Relaxed structures: Ni2Ge

Biaxial strain was applied to Ni2Ge in the (0001) plane. Positive strain is tensile. The atoms and the rest of the lattice relaxed, so that the only stress is the imposed one.

Ni2Ge (P63/mmc), relaxed in MS-PBEl (VASP):
{"group": "P6_3/mmc", "cell": {"a": 3.981, "c": 5.008}, "sites": [["Ge", "2d", "1/3", "2/3", 0.75], ["Ni", "2a", 0, 0, 0], ["Ni", "2c", "1/3", "2/3", 0.25]]}

Ni2Ge (P63/mmc), -2% biaxial strain in the (0001) plane, relaxed in r2SCAN (our DFT code):
{"group": "P6_3/mmc", "cell": {"a": 3.9, "c": 5.113}, "sites": [["Ge", "2d", "1/3", "2/3", 0.75], ["Ni", "2a", 0, 0, 0], ["Ni", "2c", "1/3", "2/3", 0.25]]}

Ni2Ge (P63/mmc), -2% biaxial strain in the (0001) plane, relaxed in PBEsol (our DFT code):
{"group": "P6_3/mmc", "cell": {"a": 3.894, "c": 5.088}, "sites": [["Ge", "2d", "1/3", "2/3", 0.75], ["Ni", "2a", 0, 0, 0], ["Ni", "2c", "1/3", "2/3", 0.25]]}

Ni2Ge (P63/mmc), -2% biaxial strain in the (0001) plane, relaxed in LDA (VASP):
{"group": "P6_3/mmc", "cell": {"a": 3.867, "c": 5.051}, "sites": [["Ge", "2d", "1/3", "2/3", 0.75], ["Ni", "2a", 0, 0, 0], ["Ni", "2c", "1/3", "2/3", 0.25]]}

Ni2Ge (P63/mmc), -2% biaxial strain in the (0001) plane, relaxed in MS-PBEl (VASP):
{"group": "P6_3/mmc", "cell": {"a": 3.902, "c": 5.074}, "sites": [["Ge", "2d", "1/3", "2/3", 0.75], ["Ni", "2a", 0, 0, 0], ["Ni", "2c", "1/3", "2/3", 0.25]]}

Ni2Ge (P63/mmc), -2% biaxial strain in the (0001) plane, relaxed in HSE06 (our DFT code):
{"group": "P6_3/mmc", "cell": {"a": 3.884, "c": 5.152}, "sites": [["Ge", "2d", "1/3", "2/3", 0.75], ["Ni", "2a", 0, 0, 0], ["Ni", "2c", "1/3", "2/3", 0.25]]}

Ni2Ge (P63/mmc), -1% biaxial strain in the (0001) plane, relaxed in r2SCAN (our DFT code):
{"group": "P6_3/mmc", "cell": {"a": 3.94, "c": 5.069}, "sites": [["Ge", "2d", "1/3", "2/3", 0.75], ["Ni", "2a", 0, 0, 0], ["Ni", "2c", "1/3", "2/3", 0.25]]}

Ni2Ge (P63/mmc), -1% biaxial strain in the (0001) plane, relaxed in PBEsol (our DFT code):
{"group": "P6_3/mmc", "cell": {"a": 3.933, "c": 5.046}, "sites": [["Ge", "2d", "1/3", "2/3", 0.75], ["Ni", "2a", 0, 0, 0], ["Ni", "2c", "1/3", "2/3", 0.25]]}

Ni2Ge (P63/mmc), -1% biaxial strain in the (0001) plane, relaxed in LDA (VASP):
{"group": "P6_3/mmc", "cell": {"a": 3.906, "c": 5.007}, "sites": [["Ge", "2d", "1/3", "2/3", 0.75], ["Ni", "2a", 0, 0, 0], ["Ni", "2c", "1/3", "2/3", 0.25]]}

Ni2Ge (P63/mmc), -1% biaxial strain in the (0001) plane, relaxed in MS-PBEl (VASP):
{"group": "P6_3/mmc", "cell": {"a": 3.942, "c": 5.034}, "sites": [["Ge", "2d", "1/3", "2/3", 0.75], ["Ni", "2a", 0, 0, 0], ["Ni", "2c", "1/3", "2/3", 0.25]]}

Ni2Ge (P63/mmc), -1% biaxial strain in the (0001) plane, relaxed in HSE06 (our DFT code):
{"group": "P6_3/mmc", "cell": {"a": 3.924, "c": 5.097}, "sites": [["Ge", "2d", "1/3", "2/3", 0.75], ["Ni", "2a", 0, 0, 0], ["Ni", "2c", "1/3", "2/3", 0.25]]}

Ni2Ge (P63/mmc), +1% biaxial strain in the (0001) plane, relaxed in r2SCAN (our DFT code):
{"group": "P6_3/mmc", "cell": {"a": 4.02, "c": 4.998}, "sites": [["Ge", "2d", "1/3", "2/3", 0.75], ["Ni", "2a", 0, 0, 0], ["Ni", "2c", "1/3", "2/3", 0.25]]}

Ni2Ge (P63/mmc), +1% biaxial strain in the (0001) plane, relaxed in PBEsol (our DFT code):
{"group": "P6_3/mmc", "cell": {"a": 4.013, "c": 4.978}, "sites": [["Ge", "2d", "1/3", "2/3", 0.75], ["Ni", "2a", 0, 0, 0], ["Ni", "2c", "1/3", "2/3", 0.25]]}

Ni2Ge (P63/mmc), +1% biaxial strain in the (0001) plane, relaxed in LDA (VASP):
{"group": "P6_3/mmc", "cell": {"a": 3.985, "c": 4.936}, "sites": [["Ge", "2d", "1/3", "2/3", 0.75], ["Ni", "2a", 0, 0, 0], ["Ni", "2c", "1/3", "2/3", 0.25]]}

Ni2Ge (P63/mmc), +1% biaxial strain in the (0001) plane, relaxed in MS-PBEl (VASP):
{"group": "P6_3/mmc", "cell": {"a": 4.021, "c": 4.973}, "sites": [["Ge", "2d", "1/3", "2/3", 0.75], ["Ni", "2a", 0, 0, 0], ["Ni", "2c", "1/3", "2/3", 0.25]]}

Ni2Ge (P63/mmc), +1% biaxial strain in the (0001) plane, relaxed in HSE06 (our DFT code):
{"group": "P6_3/mmc", "cell": {"a": 4.003, "c": 5.017}, "sites": [["Ge", "2d", "1/3", "2/3", 0.75], ["Ni", "2a", 0, 0, 0], ["Ni", "2c", "1/3", "2/3", 0.25]]}

Ni2Ge (P63/mmc), +2% biaxial strain in the (0001) plane, relaxed in r2SCAN (our DFT code):
{"group": "P6_3/mmc", "cell": {"a": 4.059, "c": 4.969}, "sites": [["Ge", "2d", "1/3", "2/3", 0.75], ["Ni", "2a", 0, 0, 0], ["Ni", "2c", "1/3", "2/3", 0.25]]}

Ni2Ge (P63/mmc), +2% biaxial strain in the (0001) plane, relaxed in PBEsol (our DFT code):
{"group": "P6_3/mmc", "cell": {"a": 4.052, "c": 4.949}, "sites": [["Ge", "2d", "1/3", "2/3", 0.75], ["Ni", "2a", 0, 0, 0], ["Ni", "2c", "1/3", "2/3", 0.25]]}

Ni2Ge (P63/mmc), +2% biaxial strain in the (0001) plane, relaxed in LDA (VASP):
{"group": "P6_3/mmc", "cell": {"a": 4.024, "c": 4.906}, "sites": [["Ge", "2d", "1/3", "2/3", 0.75], ["Ni", "2a", 0, 0, 0], ["Ni", "2c", "1/3", "2/3", 0.25]]}

Ni2Ge (P63/mmc), +2% biaxial strain in the (0001) plane, relaxed in MS-PBEl (VASP):
{"group": "P6_3/mmc", "cell": {"a": 4.061, "c": 4.943}, "sites": [["Ge", "2d", "1/3", "2/3", 0.75], ["Ni", "2a", 0, 0, 0], ["Ni", "2c", "1/3", "2/3", 0.25]]}

Ni2Ge (P63/mmc), +2% biaxial strain in the (0001) plane, relaxed in HSE06 (our DFT code):
{"group": "P6_3/mmc", "cell": {"a": 4.043, "c": 4.98}, "sites": [["Ge", "2d", "1/3", "2/3", 0.75], ["Ni", "2a", 0, 0, 0], ["Ni", "2c", "1/3", "2/3", 0.25]]}

Ni2Ge (P63/mmc), +2% biaxial strain in the (0001) plane, other dimensions held, relaxed in r2SCAN (our DFT code):
{"group": "P6_3/mmc", "cell": {"a": 4.059, "c": 5.031}, "sites": [["Ge", "2d", "1/3", "2/3", 0.75], ["Ni", "2a", 0, 0, 0], ["Ni", "2c", "1/3", "2/3", 0.25]]}

Ni2Ge (P63/mmc), +2% biaxial strain in the (0001) plane, other dimensions held, relaxed in PBEsol (our DFT code):
{"group": "P6_3/mmc", "cell": {"a": 4.052, "c": 5.01}, "sites": [["Ge", "2d", "1/3", "2/3", 0.75], ["Ni", "2a", 0, 0, 0], ["Ni", "2c", "1/3", "2/3", 0.25]]}

Ni2Ge (P63/mmc), +2% biaxial strain in the (0001) plane, other dimensions held, relaxed in LDA (VASP):
{"group": "P6_3/mmc", "cell": {"a": 4.024, "c": 4.97}, "sites": [["Ge", "2d", "1/3", "2/3", 0.75], ["Ni", "2a", 0, 0, 0], ["Ni", "2c", "1/3", "2/3", 0.25]]}

Ni2Ge (P63/mmc), +2% biaxial strain in the (0001) plane, other dimensions held, relaxed in MS-PBEl (VASP):
{"group": "P6_3/mmc", "cell": {"a": 4.061, "c": 5.005}, "sites": [["Ge", "2d", "1/3", "2/3", 0.75], ["Ni", "2a", 0, 0, 0], ["Ni", "2c", "1/3", "2/3", 0.25]]}

Ni2Ge (P63/mmc), +2% biaxial strain in the (0001) plane, other dimensions held, relaxed in HSE06 (our DFT code):
{"group": "P6_3/mmc", "cell": {"a": 4.043, "c": 5.055}, "sites": [["Ge", "2d", "1/3", "2/3", 0.75], ["Ni", "2a", 0, 0, 0], ["Ni", "2c", "1/3", "2/3", 0.25]]}
